Relaxed structures from a DFT study of interstitial Ni in GaAs (F-43m)

They can include metastable forms and reference structures, such as a clean host or a free molecule. Learned potentials proposed many of the starting structures, and made any amorphous part.

A periodic cell (As27Ga27Ni, charge +2), relaxed in r2SCAN:
55
Lattice="-8.502 0 8.502 0 8.502 8.502 -8.502 8.502 0" pbc="T T T"
Ga -5.698 5.7 0.023
Ga -2.767 0.029 2.742
Ga -2.848 5.659 2.828
Ga -5.685 8.472 2.836
As -4.259 4.236 4.244
As -7.099 7.051 4.257
As -9.915 9.902 4.25
Ga -11.276 5.68 5.601
Ga -5.684 0.028 5.668
Ga -2.841 2.834 5.65
Ga -5.677 5.649 5.665
Ga -0.046 5.705 5.672
Ga -8.514 8.48 5.655
Ga -2.857 8.479 5.663
Ga -5.686 11.235 5.654
As -7.093 4.226 7.08
As -9.945 7.06 7.098
As -4.272 7.058 7.082
As -12.751 9.908 7.074
As -7.124 9.886 7.107
As -9.936 12.737 7.074
Ga -5.678 2.814 8.476
Ga -8.501 5.654 8.487
Ga -2.855 5.654 8.481
Ga -11.354 8.507 8.501
Ga -5.675 8.483 8.499
Ga -0.01 8.497 8.489
Ga -8.524 11.354 8.502
As -9.93 4.242 9.91
As -12.756 7.076 9.924
As -7.113 7.065 9.927
As -15.578 9.879 9.905
As -9.934 9.91 9.912
As -4.268 9.908 9.897
As -12.762 12.706 9.891
As -7.091 12.731 9.918
As -9.911 15.527 9.898
Ga -8.495 2.813 11.273
Ga -5.621 5.684 11.26
Ga -8.521 8.511 11.334
Ga -11.358 11.329 11.337
Ga -5.668 11.335 11.331
Ga -8.499 14.149 11.339
As -9.947 7.083 12.734
As -12.761 9.867 12.735
As -7.091 9.908 12.736
As -9.905 12.701 12.743
As -12.753 15.636 12.743
As -15.657 12.73 12.796
Ni -13.617 13.579 13.607
Ga -8.491 11.316 14.167
As -9.925 9.884 15.56
As -12.817 12.728 15.636
As -15.599 15.582 15.578
Ga -11.299 11.314 16.982

A periodic cell (As27Ga27Ni, charge +2, atomic moments summing to 1.5 μB), relaxed in r2SCAN:
55
Lattice="-8.502 0 8.502 0 8.502 8.502 -8.502 8.502 0" pbc="T T T"
Ga -2.855 5.656 2.836
Ga -5.684 8.478 2.833
As -4.263 4.229 4.246
As -7.094 7.059 4.248
As -9.912 9.911 4.245
Ga -11.265 5.692 5.612
Ga -5.692 11.223 5.649
Ga -5.706 0.024 5.685
Ga -2.85 2.826 5.655
Ga -5.677 5.658 5.662
Ga -0.049 5.677 5.688
Ga -8.518 8.482 5.653
Ga -2.848 8.48 5.667
As -7.09 4.232 7.075
As -9.929 7.075 7.102
As -4.263 7.06 7.078
As -12.755 9.907 7.077
As -7.116 9.884 7.102
As -9.94 12.726 7.079
Ga -5.675 2.828 8.482
Ga -8.503 5.654 8.492
Ga -2.846 5.656 8.482
Ga -11.367 8.501 8.508
Ga -5.673 8.482 8.5
Ga -0.006 8.495 8.489
Ga -8.531 11.335 8.507
Ga -5.713 14.181 8.528
As -9.93 4.248 9.904
As -12.76 7.061 9.92
As -7.114 7.078 9.916
As -15.568 9.889 9.896
As -9.938 9.9 9.917
As -4.269 9.915 9.893
As -12.748 12.726 9.892
As -7.099 12.723 9.919
As -9.906 15.546 9.892
Ga -8.508 2.801 11.266
Ga -5.639 5.684 11.257
Ga -8.529 8.504 11.344
Ga -2.782 8.519 11.252
Ga -11.355 11.333 11.337
Ga -5.676 11.331 11.333
Ga -8.498 14.156 11.331
As -9.939 7.064 12.741
As -12.745 9.868 12.73
As -7.098 9.907 12.737
As -9.904 12.721 12.731
As -15.65 12.727 12.781
As -12.755 15.658 12.756
Ni -13.599 13.57 13.591
Ga -8.498 11.33 14.163
As -9.916 9.891 15.558
As -12.796 12.735 15.628
As -15.603 15.573 15.58
Ga -11.298 11.303 16.991

A periodic cell (As27Ga27Ni, charge +4, atomic moments summing to 1.4 μB), relaxed in r2SCAN:
55
Lattice="-8.502 0 8.502 0 8.502 8.502 -8.502 8.502 0" pbc="T T T"
Ga -0.076 0.097 0.046
Ga -2.835 2.846 0.021
Ga -5.643 5.644 0.089
Ga -2.816 0.095 2.786
Ga -0.051 2.843 2.804
Ga -5.668 2.864 2.866
Ga -8.498 5.684 2.868
Ga -2.851 5.675 2.864
Ga -5.676 8.505 2.87
As -4.255 4.243 4.283
As -7.085 7.061 4.284
As -9.911 9.917 4.296
Ga -5.707 0.09 5.656
Ga -2.852 2.838 5.681
Ga -8.489 2.862 5.689
Ga -11.272 5.642 5.73
Ga -5.665 5.683 5.695
Ga -0.104 5.717 5.69
Ga -8.493 8.506 5.688
Ga -2.85 8.501 5.691
Ga -5.629 11.278 5.74
As -7.076 4.24 7.109
As -9.906 7.08 7.122
As -4.252 7.065 7.111
As -12.748 9.89 7.116
As -7.096 9.889 7.121
As -9.919 12.719 7.119
Ga -5.677 2.836 8.511
Ga -8.491 5.675 8.511
Ga -2.844 5.674 8.517
Ga -11.332 8.505 8.532
Ga -5.664 8.503 8.511
Ga -8.487 11.339 8.533
As -9.937 4.27 9.925
As -7.114 7.103 9.917
As -9.931 9.918 9.936
As -4.292 9.938 9.919
As -12.743 12.717 9.945
As -9.926 15.558 9.939
As -12.751 7.081 9.958
As -15.568 9.916 9.952
As -7.102 12.734 9.962
Ga -5.664 5.719 11.254
Ga -8.515 8.525 11.346
Ga -11.331 11.336 11.38
As -9.947 7.101 12.745
As -7.118 9.939 12.741
As -12.752 9.89 12.775
As -15.543 12.68 12.821
As -9.909 12.732 12.771
As -12.679 15.535 12.793
Ni -14.661 14.649 13.698
As -9.945 9.937 15.567
As -12.764 12.754 15.61
As -15.583 15.536 15.68

A periodic cell (As27Ga27Ni), relaxed in r2SCAN:
55
Lattice="-8.502 0 8.502 0 8.502 8.502 -8.502 8.502 0" pbc="T T T"
Ga -5.67 5.671 0.025
Ga -5.659 2.826 2.837
Ga -8.487 5.653 2.845
Ga -2.831 5.661 2.836
Ga -5.659 8.491 2.844
Ga -8.496 11.297 2.807
As -9.919 9.908 4.249
As -4.25 4.252 4.255
As -7.084 7.086 4.258
Ga -5.675 0.013 5.677
Ga -8.492 2.832 5.668
Ga -2.833 2.829 5.661
Ga -11.289 5.67 5.679
Ga -5.67 5.667 5.673
Ga -0.021 5.678 5.676
Ga -8.503 8.502 5.671
Ga -2.838 8.493 5.666
Ga -5.677 11.29 5.678
As -7.088 4.255 7.091
As -9.922 7.1 7.1
As -4.255 7.088 7.089
As -12.751 9.924 7.084
As -7.101 9.925 7.102
As -9.926 12.75 7.085
Ga -5.664 2.834 8.493
Ga -8.509 5.668 8.508
Ga -2.841 5.659 8.489
Ga -11.343 8.514 8.514
Ga -5.67 8.506 8.504
Ga -8.515 11.347 8.516
Ga -2.802 11.298 8.505
As -9.913 4.241 9.923
As -12.746 7.086 9.929
As -7.102 7.103 9.918
As -15.567 9.901 9.91
As -9.937 9.938 9.937
As -4.242 9.905 9.925
As -7.08 12.746 9.93
As -12.758 12.756 9.902
As -9.897 15.554 9.905
Ga -5.681 5.677 11.284
Ga -8.514 8.516 11.342
Ga -11.297 16.981 11.302
Ga -11.361 11.36 11.36
As -15.649 12.762 12.75
As -9.925 7.09 12.752
As -12.757 9.906 12.762
As -7.082 9.922 12.755
As -9.901 12.751 12.761
As -12.754 15.644 12.753
Ni -13.53 13.533 13.529
As -9.903 9.901 15.577
As -15.574 15.573 15.585
As -12.747 12.754 15.653
Ga -16.99 16.987 16.997

A periodic cell (As27Ga27Ni, charge +1, atomic moments summing to 0.8 μB), relaxed in r2SCAN:
55
Lattice="-8.502 0 8.502 0 8.502 8.502 -8.502 8.502 0" pbc="T T T"
Ga -5.702 5.682 0.03
Ga -2.851 5.656 2.831
Ga -5.683 8.474 2.832
As -4.26 4.238 4.243
As -7.094 7.063 4.25
As -9.916 9.912 4.247
Ga -11.271 5.681 5.618
Ga -5.689 0.028 5.671
Ga -2.846 2.827 5.653
Ga -5.678 5.648 5.66
Ga -0.051 5.685 5.684
Ga -8.516 8.477 5.651
Ga -2.852 8.475 5.663
Ga -5.694 11.222 5.66
As -7.092 4.233 7.075
As -9.932 7.076 7.098
As -4.268 7.064 7.077
As -12.754 9.914 7.079
As -7.123 9.883 7.104
As -9.94 12.735 7.08
Ga -5.677 2.818 8.48
Ga -8.503 5.648 8.486
Ga -2.853 5.651 8.481
Ga -11.355 8.5 8.504
Ga -5.673 8.477 8.496
Ga -0.006 8.487 8.486
Ga -8.523 11.339 8.504
As -9.928 4.251 9.909
As -12.759 7.077 9.921
As -7.115 7.079 9.916
As -15.578 9.888 9.897
As -9.93 9.911 9.912
As -4.266 9.91 9.899
As -12.756 12.722 9.896
As -7.098 12.734 9.922
As -9.91 15.542 9.893
Ga -8.511 2.795 11.266
Ga -5.643 5.679 11.256
Ga -8.523 8.502 11.337
Ga -2.771 8.521 11.252
Ga -11.353 11.321 11.335
Ga -5.672 11.329 11.33
Ga -8.5 14.153 11.335
As -9.94 7.078 12.74
As -12.759 9.877 12.739
As -7.095 9.914 12.736
As -9.91 12.721 12.737
As -12.75 15.651 12.741
As -15.662 12.728 12.783
Ni -13.614 13.58 13.603
Ga -8.498 11.32 14.161
As -9.917 9.891 15.561
As -12.799 12.728 15.639
As -15.592 15.579 15.576
Ga -11.293 11.295 16.997

A periodic cell (As27Ga27Ni, charge +3, atomic moments summing to 0.8 μB), relaxed in r2SCAN:
55
Lattice="-8.502 0 8.502 0 8.502 8.502 -8.502 8.502 0" pbc="T T T"
Ga -0.07 0.088 0.039
Ga -2.841 2.842 0.019
Ga -5.64 5.648 0.085
Ga -2.82 0.089 2.787
Ga -0.054 2.845 2.8
Ga -5.669 2.859 2.864
Ga -8.492 5.681 2.872
Ga -2.853 5.665 2.865
Ga -5.674 8.493 2.873
As -4.257 4.247 4.28
As -7.08 7.077 4.284
As -9.913 9.914 4.296
Ga -5.7 0.087 5.658
Ga -2.85 2.843 5.679
Ga -8.498 2.857 5.694
Ga -11.275 5.647 5.729
Ga -5.67 5.667 5.692
Ga -0.092 5.708 5.678
Ga -8.492 8.494 5.689
Ga -2.855 8.489 5.695
Ga -5.635 11.274 5.731
As -7.081 4.246 7.106
As -9.905 7.092 7.124
As -4.256 7.066 7.106
As -12.747 9.893 7.118
As -7.097 9.895 7.122
As -9.916 12.725 7.121
Ga -5.68 2.843 8.512
Ga -8.496 5.665 8.511
Ga -2.845 5.68 8.517
Ga -11.33 8.498 8.536
Ga -5.666 8.49 8.508
Ga -8.487 11.337 8.535
As -9.943 4.27 9.921
As -7.116 7.102 9.917
As -15.567 9.912 9.949
As -9.928 9.928 9.937
As -4.291 9.932 9.919
As -9.921 15.562 9.943
As -12.744 7.091 9.957
As -12.745 12.725 9.95
As -7.097 12.746 9.958
Ga -5.679 5.713 11.27
Ga -8.515 8.517 11.349
Ga -11.331 11.338 11.381
As -9.946 7.101 12.746
As -7.114 9.937 12.748
As -12.744 9.895 12.769
As -15.55 12.675 12.819
As -9.905 12.745 12.769
As -12.681 15.551 12.799
Ni -14.659 14.652 13.702
As -9.945 9.931 15.571
As -12.765 12.758 15.601
As -15.572 15.549 15.679

A periodic cell (As27Ga27Ni, charge +3, atomic moments summing to 2.1 μB), relaxed in r2SCAN:
55
Lattice="-8.502 0 8.502 0 8.502 8.502 -8.502 8.502 0" pbc="T T T"
Ga -0.072 0.085 0.041
Ga -2.84 2.844 0.016
Ga -5.645 5.644 0.083
Ga -2.82 0.085 2.785
Ga -0.058 2.831 2.798
Ga -5.674 2.857 2.865
Ga -8.501 5.679 2.864
Ga -2.852 5.672 2.866
Ga -5.677 8.503 2.869
As -4.257 4.244 4.282
As -7.087 7.062 4.281
As -9.914 9.922 4.294
Ga -5.694 0.085 5.665
Ga -2.846 2.839 5.686
Ga -8.492 2.856 5.685
Ga -11.278 5.643 5.724
Ga -5.666 5.678 5.695
Ga -0.091 5.696 5.685
Ga -8.493 8.504 5.686
Ga -2.845 8.496 5.692
Ga -5.632 11.274 5.734
As -7.08 4.244 7.108
As -9.905 7.084 7.119
As -4.252 7.07 7.11
As -12.74 9.907 7.123
As -7.093 9.892 7.12
As -9.916 12.733 7.124
Ga -8.493 5.671 8.512
Ga -11.332 8.499 8.533
Ga -5.667 8.497 8.514
Ga -14.174 11.341 8.516
Ga -8.491 11.33 8.533
Ga -11.343 14.174 8.521
As -9.941 4.273 9.924
As -7.111 7.099 9.922
As -15.569 9.921 9.949
As -9.931 9.917 9.939
As -4.292 9.944 9.918
As -12.74 12.733 9.948
As -9.924 15.573 9.939
As -12.752 7.083 9.96
As -7.102 12.739 9.956
Ga -5.674 5.699 11.269
Ga -8.513 8.517 11.349
Ga -11.334 11.33 11.376
As -7.115 9.939 12.745
As -9.942 7.098 12.752
As -12.75 9.892 12.777
As -15.553 12.678 12.812
As -9.912 12.737 12.77
As -12.677 15.554 12.79
Ni -14.656 14.654 13.704
As -9.945 9.943 15.571
As -12.767 12.761 15.605
As -15.578 15.554 15.681

A periodic cell (As27Ga27Ni, charge +1, atomic moments summing to 0.9 μB), relaxed in r2SCAN:
55
Lattice="-8.502 0 8.502 0 8.502 8.502 -8.502 8.502 0" pbc="T T T"
Ga -8.465 5.661 2.81
Ga -2.831 5.649 2.856
Ga -8.5 11.313 2.858
As -6.982 7.093 4.155
As -4.245 4.213 4.255
As -9.917 9.876 4.26
Ga -5.639 5.668 5.652
Ni -8.417 5.996 5.661
Ga -8.488 8.497 5.671
Ga -2.824 8.459 5.681
Ga -11.321 11.319 5.673
Ga -5.675 11.315 5.684
Ga -8.496 14.139 5.684
As -7.123 4.244 7.059
As -4.246 7.059 7.102
As -12.768 9.919 7.07
As -7.075 9.873 7.099
As -9.909 12.723 7.095
As -9.973 7.041 7.157
Ga -5.661 8.468 8.521
Ga -14.156 11.346 8.51
Ga -8.487 11.318 8.503
Ga -2.835 11.294 8.524
Ga -11.324 14.144 8.504
Ga -5.663 14.147 8.515
Ga -8.492 16.959 8.512
Ga -8.522 5.642 8.568
Ga -11.365 8.592 8.554
As -12.731 7.064 9.918
As -7.077 7.054 9.938
As -15.601 9.927 9.898
As -4.246 9.879 9.937
As -12.743 12.748 9.934
As -7.063 12.71 9.928
As -9.917 15.558 9.928
As -9.934 4.203 9.951
As -9.88 9.921 9.957
Ga -14.075 8.62 11.268
Ga -5.658 11.296 11.349
Ga -11.312 11.355 11.349
Ga -11.333 16.966 11.347
Ga -8.495 8.461 11.357
Ga -14.173 14.14 11.357
As -9.909 7.05 12.77
As -12.705 9.933 12.792
As -7.067 9.872 12.762
As -15.586 12.722 12.77
As -9.861 12.756 12.817
As -12.75 15.554 12.763
Ga -8.499 11.235 14.19
Ga -11.378 14.143 14.207
Ga -14.167 16.959 14.186
As -9.927 9.867 15.618
As -12.759 12.702 15.619
As -15.579 15.55 15.601

A periodic cell (As27Ga27Ni), relaxed in r2SCAN:
55
Lattice="-8.502 0 8.502 0 8.502 8.502 -8.502 8.502 0" pbc="T T T"
Ga -2.85 0.036 2.838
Ga -5.673 2.867 2.832
Ga -8.465 5.747 2.802
Ga -0.024 2.858 2.863
Ga -2.841 5.685 2.861
As -4.259 4.274 4.265
As -7.065 7.129 4.277
As -9.924 9.935 4.268
Ga -5.662 0.054 5.652
Ga -8.485 2.902 5.658
Ga -2.834 2.861 5.678
Ga -11.317 5.727 5.654
Ga -5.657 5.707 5.685
Ga -0.024 5.678 5.675
Ga -8.491 8.532 5.684
As -7.069 4.296 7.099
As -9.905 7.12 7.095
As -4.238 7.133 7.09
As -12.75 9.951 7.092
As -7.075 9.961 7.085
As -9.926 12.779 7.103
Ga -8.557 0.074 8.489
Ga -11.334 2.891 8.506
Ga -5.647 2.883 8.506
Ga -8.494 5.703 8.515
Ga -2.832 5.716 8.511
Ga -11.315 8.549 8.5
Ga -5.66 8.547 8.505
Ga -8.499 11.361 8.507
Ni -14.914 7.798 9.2
As -9.914 4.288 9.931
As -12.701 7.136 9.919
As -7.078 7.127 9.923
As -15.564 10.006 9.938
As -9.912 9.958 9.927
As -4.245 9.967 9.918
As -12.745 12.804 9.923
As -7.078 12.773 9.91
As -9.936 15.644 9.921
Ga -5.671 5.705 11.341
Ga -8.499 8.538 11.342
Ga -11.313 11.397 11.332
Ga -14.135 8.552 11.398
As -9.89 12.823 12.736
As -9.916 7.117 12.757
As -12.718 9.979 12.764
As -7.087 9.965 12.751
As -15.59 12.787 12.755
As -12.756 15.627 12.753
Ga -11.317 8.543 14.174
Ga -14.167 11.379 14.165
As -15.595 15.645 15.518
As -9.916 9.994 15.575
As -12.734 12.799 15.567
Ga -14.163 14.152 16.975

A periodic cell (As64Ga64Ni), relaxed in r2SCAN:
129
Lattice="-11.336 0 11.336 0 11.336 11.336 -11.336 11.336 0" pbc="T T T"
Ga -2.826 2.825 0.004
Ga -8.508 8.508 0.025
Ga -2.825 0.002 2.825
Ga -5.668 2.832 2.834
Ga -0.004 2.824 2.826
Ga -8.495 5.663 2.831
Ga -2.835 5.665 2.835
Ga -11.336 8.499 2.836
Ga -5.665 8.495 2.831
Ga -8.502 11.336 2.837
As -7.082 7.081 4.25
As -4.25 4.246 4.251
As -9.918 9.916 4.253
As -12.751 12.749 4.255
Ga -5.666 5.664 5.666
Ga -14.153 8.49 5.667
Ga -8.499 8.498 5.667
Ga -2.832 8.495 5.664
Ga -11.333 11.332 5.67
Ga -5.665 11.329 5.665
Ga -14.169 14.168 5.669
Ga -8.492 14.153 5.667
As -7.082 4.245 7.082
As -9.916 7.081 7.083
As -4.249 7.081 7.082
As -12.751 9.917 7.086
As -7.083 9.916 7.084
As -15.587 12.743 7.076
As -9.919 12.751 7.086
As -12.744 15.585 7.078
Ga -8.512 0.021 8.51
Ga -11.337 2.834 8.503
Ga -14.151 5.664 8.495
Ga -8.498 5.664 8.498
Ga -2.831 5.663 8.496
Ga -16.953 8.502 8.507
Ga -11.333 8.499 8.5
Ga -5.667 8.498 8.499
Ga -0.024 8.512 8.509
Ga -14.172 11.334 8.5
Ga -8.501 11.333 8.501
Ga -2.837 11.337 8.503
Ga -17 14.164 8.496
Ga -11.335 14.171 8.502
Ga -5.666 14.151 8.494
Ga -8.506 16.953 8.506
As -9.917 4.25 9.917
As -12.75 7.086 9.92
As -7.083 7.081 9.917
As -15.59 9.93 9.93
As -9.916 9.915 9.916
As -4.252 9.916 9.918
As -12.75 12.748 9.915
As -18.421 12.762 9.922
As -7.087 12.75 9.92
As -15.583 15.581 9.912
As -9.931 15.59 9.93
As -12.763 18.419 9.921
Ga -8.502 2.834 11.337
Ga -11.333 5.667 11.334
Ga -14.171 8.502 11.335
Ga -8.5 8.499 11.333
Ga -2.836 8.5 11.335
Ga -17.013 11.344 11.343
Ga -11.333 11.332 11.332
Ga -5.67 11.332 11.333
Ga -14.168 14.165 11.332
Ga -8.504 14.17 11.335
Ga -17 16.998 11.329
Ga -11.345 17.013 11.344
Ga -11.331 22.664 11.332
As -15.584 7.078 12.746
As -12.749 9.915 12.749
As -21.254 12.748 12.75
As -9.916 12.747 12.75
As -18.415 15.581 12.746
As -7.079 15.583 12.745
As -15.582 18.415 12.746
As -12.751 4.253 12.751
As -9.92 7.085 12.751
As -18.419 9.923 12.765
As -7.087 9.918 12.751
As -4.255 12.749 12.751
As -15.583 12.753 12.755
As -12.754 15.581 12.754
As -9.922 18.417 12.764
As -12.75 21.25 12.751
Ga -8.494 5.664 14.152
Ga -11.336 8.5 14.172
Ga -5.667 8.492 14.152
Ga -14.168 11.331 14.167
Ga -8.5 11.335 14.172
Ga -17 14.172 14.173
Ga -11.333 14.166 14.167
Ga -14.172 16.999 14.171
As -12.746 7.076 15.586
As -15.584 9.912 15.583
As -9.931 9.931 15.587
As -18.416 12.746 15.582
As -7.075 12.743 15.587
As -12.754 12.752 15.583
As -21.232 15.563 15.565
As -15.595 15.595 15.595
As -9.912 15.582 15.582
As -18.42 18.417 15.562
As -12.747 18.414 15.582
As -15.562 21.229 15.562
Ga -8.509 8.505 16.952
Ga -11.344 11.343 17.014
Ga -14.172 14.171 16.999
Ga -8.496 14.164 16.999
Ga -22.659 16.963 16.965
Ga -17.02 17.019 17.017
Ga -11.329 16.998 17
Ga -16.964 22.653 16.964
As -12.766 9.923 18.419
As -15.582 12.745 18.415
As -9.923 12.764 18.42
As -18.416 15.564 18.418
As -12.746 15.58 18.415
As -21.322 18.421 18.418
As -15.564 18.413 18.419
As -18.421 21.318 18.42
Ni -19.2 19.2 19.2
As -15.566 15.564 21.232
As -12.75 12.749 21.256
As -18.418 18.418 21.322
As -21.25 21.248 21.253
Ga -16.964 16.963 22.662

A periodic cell (As64Ga64Ni, charge +1, atomic moments summing to 0.8 μB), relaxed in r2SCAN:
129
Lattice="-11.336 0 11.336 0 11.336 11.336 -11.336 11.336 0" pbc="T T T"
Ga -8.529 8.525 0.038
Ga -2.823 0.009 2.821
Ga -5.659 2.842 2.824
Ga -8.497 5.673 2.835
Ga -2.834 5.664 2.829
Ga -11.341 8.51 2.84
Ga -5.67 8.502 2.836
Ga -8.508 11.34 2.838
As -4.249 4.252 4.249
As -12.749 12.755 4.25
As -7.083 7.087 4.25
As -9.919 9.92 4.252
Ga -5.603 0.026 5.591
Ga -8.497 2.84 5.668
Ga -2.825 2.84 5.66
Ga -11.325 5.666 5.662
Ga -5.665 5.67 5.665
Ga -14.144 8.496 5.658
Ga -8.501 8.504 5.667
Ga -2.837 8.503 5.668
Ga -11.335 11.336 5.666
Ga -5.664 11.329 5.663
Ga -8.497 14.147 5.659
As -7.082 4.255 7.081
As -9.915 7.084 7.081
As -4.251 7.087 7.082
As -12.748 9.917 7.083
As -7.082 9.918 7.081
As -9.917 12.749 7.083
As -15.581 12.754 7.084
As -12.741 15.598 7.081
Ga -8.521 0.046 8.523
Ga -11.34 2.845 8.504
Ga -5.669 2.839 8.495
Ga -14.147 5.665 8.496
Ga -8.5 5.669 8.499
Ga -2.835 5.673 8.495
Ga -16.917 8.533 8.46
Ga -11.329 8.5 8.498
Ga -5.667 8.504 8.5
Ga -0.039 8.522 8.527
Ga -14.167 11.33 8.495
Ga -8.499 11.332 8.498
Ga -2.84 11.341 8.506
Ga -5.662 14.149 8.496
Ga -11.339 14.162 8.492
Ga -8.522 16.898 8.493
As -9.918 4.255 9.917
As -12.746 7.086 9.916
As -7.081 7.084 9.913
As -15.583 9.926 9.941
As -9.916 9.918 9.914
As -4.253 9.921 9.918
As -12.755 12.75 9.914
As -7.084 12.748 9.917
As -18.419 12.772 9.928
As -15.58 15.583 9.908
As -9.942 15.568 9.948
As -12.769 18.422 9.931
Ga -11.339 0.009 11.337
Ga -14.162 2.831 11.336
Ga -8.505 2.845 11.341
Ga -16.948 5.634 11.337
Ga -11.333 5.668 11.333
Ga -5.662 5.666 11.323
Ga -14.155 8.497 11.338
Ga -8.498 8.5 11.327
Ga -2.842 8.51 11.341
Ga -17.016 11.346 11.343
Ga -11.331 11.336 11.328
Ga -5.667 11.336 11.334
Ga -14.169 14.169 11.331
Ga -8.493 14.158 11.341
Ga -11.349 17.016 11.348
As -12.751 4.253 12.75
As -9.916 7.087 12.746
As -12.746 9.924 12.749
As -7.085 9.917 12.747
As -4.25 12.755 12.748
As -18.41 15.587 12.745
As -7.084 15.596 12.742
As -15.581 18.411 12.744
As -12.75 21.258 12.749
As -15.582 7.091 12.751
As -18.421 9.927 12.764
As -9.918 12.748 12.754
As -21.253 12.755 12.75
As -15.584 12.753 12.751
As -12.754 15.581 12.754
As -9.931 18.421 12.768
Ga -8.496 5.666 14.146
Ga -5.66 8.496 14.144
Ga -11.338 2.83 14.16
Ga -11.333 8.5 14.159
Ga -14.167 11.336 14.167
Ga -8.497 11.33 14.165
Ga -17 14.17 14.168
Ga -11.332 14.168 14.169
Ga -14.171 16.999 14.17
As -12.757 7.094 15.574
As -15.582 9.916 15.58
As -9.932 9.926 15.591
As -18.413 12.746 15.579
As -12.751 12.753 15.584
As -7.088 12.76 15.573
As -21.231 15.572 15.566
As -15.589 15.587 15.588
As -9.911 15.584 15.579
As -18.405 18.41 15.561
As -12.744 18.412 15.579
As -15.562 21.232 15.56
Ga -11.343 5.637 16.934
Ga -8.466 8.521 16.929
Ga -11.343 11.346 17.016
Ga -14.169 14.17 17
Ga -17.006 17.005 17.006
As -12.764 9.927 18.421
As -15.582 12.747 18.412
As -9.927 12.771 18.419
As -18.409 15.556 18.406
As -12.746 15.586 18.41
As -21.319 18.409 18.448
As -15.559 18.41 18.403
As -18.409 21.343 18.424
Ni -19.265 19.262 19.275
As -15.569 15.573 21.23
As -12.752 12.755 21.251
As -18.451 18.416 21.311
As -21.258 21.262 21.256

A periodic cell (As64Ga64Ni), relaxed in r2SCAN:
129
Lattice="-11.336 0 11.336 0 11.336 11.336 -11.336 11.336 0" pbc="T T T"
Ga -2.832 0.004 2.828
Ga -2.846 5.664 2.85
Ga -8.507 11.339 2.836
Ga -11.331 14.167 2.837
Ga -5.673 8.49 2.854
As -9.918 9.92 4.249
As -12.75 12.756 4.248
As -4.261 4.248 4.256
As -7.091 7.077 4.258
Ga -14.156 8.517 5.639
Ga -5.655 0.006 5.662
Ga -2.831 2.84 5.662
Ga -11.33 5.683 5.662
Ga -5.673 5.662 5.678
Ga -8.497 8.504 5.665
Ga -2.835 8.501 5.668
Ga -11.337 11.334 5.667
Ga -8.507 14.165 5.66
As -7.092 4.247 7.093
As -9.908 7.09 7.078
As -4.252 7.085 7.084
As -12.751 9.92 7.082
As -7.082 9.923 7.082
As -15.583 12.766 7.076
As -9.918 12.754 7.081
As -12.751 15.591 7.081
Ga -8.501 -0.001 8.503
Ga -11.336 2.835 8.504
Ga -8.506 5.668 8.505
Ga -2.833 5.668 8.499
Ga -11.31 8.518 8.49
Ga -5.668 8.502 8.499
Ga -0.001 8.501 8.5
Ga -8.496 11.341 8.498
Ga -2.834 11.334 8.501
Ga -14.158 11.36 8.485
Ga -17.003 14.167 8.503
Ga -11.333 14.174 8.497
Ga -5.673 14.15 8.513
Ga -8.524 16.997 8.512
Ni -14.83 7.839 9.142
As -9.923 4.25 9.922
As -12.683 7.098 9.925
As -7.085 7.086 9.917
As -9.906 9.931 9.916
As -4.252 9.918 9.918
As -15.585 9.984 9.911
As -18.418 12.747 9.919
As -7.09 12.747 9.928
As -12.748 12.765 9.912
As -15.588 15.588 9.917
As -9.928 15.58 9.927
As -12.755 18.421 9.918
Ga -11.334 0.002 11.332
Ga -8.498 2.835 11.331
Ga -16.988 5.684 11.319
Ga -5.669 5.668 11.335
Ga -8.506 8.498 11.333
Ga -2.833 8.503 11.335
Ga -11.332 11.344 11.323
Ga -5.673 11.325 11.341
Ga -2.845 14.149 11.341
Ga -14.175 14.166 11.332
Ga -8.503 14.17 11.346
Ga -11.348 16.998 11.34
Ga -8.524 19.824 11.338
Ga -11.346 5.63 11.37
Ga -14.165 8.511 11.386
Ga -17.042 11.321 11.37
As -15.591 12.746 12.748
As -21.252 12.757 12.747
As -7.078 15.596 12.745
As -12.75 21.259 12.748
As -12.775 4.235 12.768
As -15.592 7.084 12.777
As -9.925 7.082 12.751
As -18.438 9.894 12.768
As -12.746 9.933 12.754
As -7.091 9.91 12.759
As -4.261 12.746 12.759
As -9.923 12.751 12.759
As -18.42 15.589 12.75
As -12.763 15.58 12.757
As -15.587 18.422 12.752
As -9.927 18.412 12.757
Ga -8.498 5.673 14.165
Ga -11.338 8.5 14.166
Ga -14.174 11.338 14.17
Ga -8.507 11.329 14.174
Ga -17.001 14.171 14.164
Ga -11.342 14.167 14.175
Ga -5.679 14.17 14.17
Ga -14.175 17.004 14.171
Ga -8.502 16.996 14.169
Ga -17.003 19.834 14.173
Ga -11.333 19.84 14.163
As -12.755 7.086 15.586
As -15.588 9.92 15.588
As -9.926 9.914 15.59
As -18.417 12.754 15.582
As -12.758 12.751 15.593
As -7.091 12.75 15.59
As -21.252 15.593 15.583
As -15.59 15.585 15.59
As -9.921 15.584 15.59
As -18.419 18.417 15.593
As -12.745 18.425 15.574
As -15.584 21.265 15.574
Ga -11.336 5.67 17
Ga -8.501 8.499 17.002
Ga -17.002 11.338 17.002
Ga -11.339 11.332 17.007
Ga -14.173 14.173 17.006
Ga -8.506 14.166 17.009
Ga -17.042 16.964 17.014
As -15.588 18.424 18.347
As -12.755 9.917 18.422
As -9.923 12.749 18.426
As -15.586 12.753 18.422
As -18.439 15.568 18.442
As -12.742 15.591 18.414
As -21.256 18.421 18.419
As -18.421 21.265 18.409
Ga -14.163 16.954 19.838
Ga -17.059 19.836 19.827
As -12.753 12.753 21.254
As -15.59 15.559 21.26
As -18.451 18.415 21.257
As -21.256 21.255 21.252
